Monoclinic Cs4AgAuPAs from first principles

This crystal was built from Cs4Ag2PAs (Amm2) by replacing 50% of the Ag by Au in an ordered pattern.

Method
Structure relaxed by r2SCAN in our DFT code. Also run on that structure: the hybrid HSE06 (PySCF). Relaxed separately: PBEsol (our DFT code) and the machine-learned potential PET-MAD-S 1.6.

Computing times, on virtual CPUs of a shared Intel Xeon server
Method | k-points | One run
r2SCAN (our DFT code) | 4×4×4 | 2.4 min on 1 CPU
PBEsol (our DFT code) | 4×4×4 | 82 s on 1 CPU
r2SCAN+D4 (our DFT code) | 4×4×4 | 1.8 min on 1 CPU
MS1 (VASP) | 4×4×4 | not given
HSE06 (PySCF) | 2×2×2 | not given
DSH (VASP) | 2×2×2 | not given
PET-MAD-S 1.6 | n/a | under 1 s on 1 CPU
One run is the wall time to compute the 8-atom cell from scratch, at fixed geometry with those k-points, plus any analysis of its bands, orbitals and charges, which differs between methods. One run of DSH (VASP) leaves out the run for its permittivity.

The formation energy's elemental references include orthorhombic P.

Structure
Monoclinic, Cm (No. 8), with a = 7.945 Å, b = 11.067 Å, c = 6.530 Å, β = 90.2°
P 2a (0.885, 0, 0.497)
As 2a (0.417, 0, 0.003)
Au 2a (0.656, 0, 0.257)
Ag 2a (0.655, 0, 0.744)
Cs 4b (0.500, 0.3305, 0.002), 4b (0.297, 0.1711, 0.498)

Properties
Band gap (eV): r2SCAN gives 1.12, HSE06 gives 1.47, PBEsol gives 0.78
Formation energy (eV/atom): r2SCAN gives −0.531, PBEsol gives −0.417, PET-MAD-S 1.6 gives −0.528
Volume per atom (Å³): r2SCAN gives 35.89, PBEsol gives 33.99, PET-MAD-S 1.6 gives 35.83
Bulk modulus (GPa): PBEsol gives 19, PET-MAD-S 1.6 gives 18
Harmonic-mean electron mass (m_e): r2SCAN gives 0.400, PBEsol gives 0.360
Harmonic-mean hole mass (m_e): r2SCAN gives 1.07, PBEsol gives 0.85
Shear modulus (GPa): PBEsol gives 7, PET-MAD-S 1.6 gives 8
Debye temperature from elasticity (K): PBEsol gives 114, PET-MAD-S 1.6 gives 125

In r2SCAN the gap is indirect. The hybrid DSH in the program VASP disagrees on the band gap, giving 1.98 eV.

Stability
At 0 K, r2SCAN finds no imaginary vibration at the zone centre.